Zr4AlN2 (Cmcm)

The starting structure is a calculated one from the Alexandria database (agm003454941).

Our DFT code relaxed the cell in r2SCAN, with our DFT code's soft PAW datasets, plane waves to 500 eV, Gaussian smearing of 0.1 eV. A copy was also relaxed with PBEsol (our DFT code), the machine-learned potential PET-OMAD-S and the hybrid HISS (our DFT code).

Computing times, on virtual CPUs of a shared AMD EPYC server
Method | k-points | One run
r2SCAN (our DFT code) | 9×9×3 | 82 s on 1 CPU
r2SCAN (VASP) | 9×9×3 | not given
PBEsol (our DFT code) | 9×9×3 | 58 s on 1 CPU
OFR2 (VASP) | 9×9×3 | not given
r2SCAN+D3(BJ) (our DFT code) | 9×9×3 | 56 s on 1 CPU
HISS (our DFT code) | 9×9×3 | 71 s on 8 CPUs
HSE06 (our DFT code) | 9×9×3 | 58 s on 8 CPUs
PET-OMAD-S | n/a | under 1 s on 1 CPU
One run is the wall time to compute the 14-atom cell from scratch, at fixed geometry with those k-points, plus any analysis of its bands, orbitals and charges, which differs between methods.

HISS tends to make a metal's bands too wide and its moments too large, so a GGA is often nearer to measurement. HISS is a doubly range-separated hybrid on PBE, with exact exchange only at middle range. The density of states is a broadened average over interpolated bands, and can be 20% or more from the value at the Fermi level itself. The k-mesh alone can make changes of about 3% in the density of states, so its trend here is hardly resolved.

data_Zr4AlN2
_symmetry_space_group_name_H-M 'Cmcm'
_symmetry_Int_Tables_number 63
_cell_length_a 3.371
_cell_length_b 11.254
_cell_length_c 11.695
_cell_angle_alpha 90
_cell_angle_beta 90
_cell_angle_gamma 90
loop_
_atom_site_label
_atom_site_fract_x
_atom_site_fract_y
_atom_site_fract_z
N1 0 0.6331 0.061
Al1 0 0.1093 0.75
Zr1 0 0 0
Zr2 0 0.5824 0.25
Zr3 0 0.2614 0.1041

At 0 K, PBEsol finds no imaginary vibration at the zone centre.

Property | Method and value
Formation energy (eV/atom) | r2SCAN gives −1.295, PBEsol gives −1.277, PET-OMAD-S gives −1.300
Bulk modulus (GPa) | PBEsol gives 171, PET-OMAD-S gives 154, HISS gives 181
Density of states within 0.4 eV of E_F (states/eV per atom) | r2SCAN gives 0.39, PBEsol gives 0.41, HISS gives 0.31
Shear modulus (GPa) | PBEsol gives 98, PET-OMAD-S gives 91, HISS gives 114